Relaxed structures: In2PAs

In In2PAs, every In atom was replaced by Al or Ga. Each began in the structure of In2PAs, and the atoms and the lattice relaxed within its symmetry.

In2PAs (Pmn21), relaxed in PBEsol+D3(BJ) (GPAW):
{"group": "Pmn2_1", "cell": {"a": 4.185, "b": 8.375, "c": 5.9}, "sites": [["As", "2a", 0, 0.8716, 0.001], ["In", "2a", 0, 0.1314, 0.2418], ["In", "2a", 0, 0.6191, 0.2579], ["P", "2a", 0, 0.3791, 0.9993]]}

In2PAs (Pmn21), relaxed in r2SCAN+rVV10 (VASP):
{"group": "Pmn2_1", "cell": {"a": 4.234, "b": 8.471, "c": 5.975}, "sites": [["As", "2a", 0, 0.8717, 0.0007], ["In", "2a", 0, 0.1312, 0.2421], ["In", "2a", 0, 0.6192, 0.2577], ["P", "2a", 0, 0.3789, 0.9995]]}

In2PAs (Pmn21), relaxed in rev-vdW-DF2 (CP2K):
{"group": "Pmn2_1", "cell": {"a": 4.293, "b": 8.609, "c": 6.068}, "sites": [["As", "2a", 0, 0.8717, 0.0011], ["In", "2a", 0, 0.1323, 0.2409], ["In", "2a", 0, 0.6191, 0.2582], ["P", "2a", 0, 0.3797, 0.9998]]}

Al2PAs (Pmn21), relaxed in PBEsol+D3(BJ) (GPAW):
{"group": "Pmn2_1", "cell": {"a": 3.913, "b": 7.832, "c": 5.524}, "sites": [["Al", "2a", 0, 0.1318, 0.2414], ["Al", "2a", 0, 0.6185, 0.2583], ["As", "2a", 0, 0.8712, 0.0008], ["P", "2a", 0, 0.3792, 0.9995]]}

Al2PAs (Pmn21), relaxed in r2SCAN+rVV10 (VASP):
{"group": "Pmn2_1", "cell": {"a": 3.934, "b": 7.873, "c": 5.557}, "sites": [["Al", "2a", 0, 0.1315, 0.2419], ["Al", "2a", 0, 0.6187, 0.2579], ["As", "2a", 0, 0.8714, 0.0005], ["P", "2a", 0, 0.3789, 0.9998]]}

Al2PAs (Pmn21), relaxed in rev-vdW-DF2 (CP2K):
{"group": "Pmn2_1", "cell": {"a": 3.969, "b": 7.949, "c": 5.606}, "sites": [["Al", "2a", 0, 0.1324, 0.241], ["Al", "2a", 0, 0.6182, 0.2586], ["As", "2a", 0, 0.8712, 0.0006], ["P", "2a", 0, 0.3796, 0.9998]]}

Ga2PAs (Pmn21), relaxed in r2SCAN+rVV10 (VASP):
{"group": "Pmn2_1", "cell": {"a": 3.923, "b": 7.831, "c": 5.538}, "sites": [["As", "2a", 0, 0.8717, 0.0003], ["Ga", "2a", 0, 0.1326, 0.242], ["Ga", "2a", 0, 0.6183, 0.2583], ["P", "2a", 0, 0.3792, 0.9993]]}

Ga2PAs (Pmn21), relaxed in rev-vdW-DF2 (CP2K):
{"group": "Pmn2_1", "cell": {"a": 3.982, "b": 7.973, "c": 5.603}, "sites": [["As", "2a", 0, 0.8711, 0.9992], ["Ga", "2a", 0, 0.1325, 0.239], ["Ga", "2a", 0, 0.6191, 0.2607], ["P", "2a", 0, 0.3803, 0.0011]]}

Ga2PAs (Pmn21), held on the lattice of In2PAs, relaxed in r2SCAN+rVV10 (VASP):
{"group": "Pmn2_1", "cell": {"a": 4.234, "b": 8.472, "c": 5.976}, "sites": [["As", "2a", 0, 0.8719, 0.9992], ["Ga", "2a", 0, 0.1327, 0.2424], ["Ga", "2a", 0, 0.6181, 0.2568], ["P", "2a", 0, 0.3787, 0.0016]]}

Ga2PAs (Pmn21), held on the lattice of In2PAs, relaxed in rev-vdW-DF2 (CP2K):
{"group": "Pmn2_1", "cell": {"a": 4.293, "b": 8.609, "c": 6.069}, "sites": [["As", "2a", 0, 0.8725, 0.0001], ["Ga", "2a", 0, 0.136, 0.2439], ["Ga", "2a", 0, 0.6184, 0.2555], ["P", "2a", 0, 0.3796, 0.0005]]}
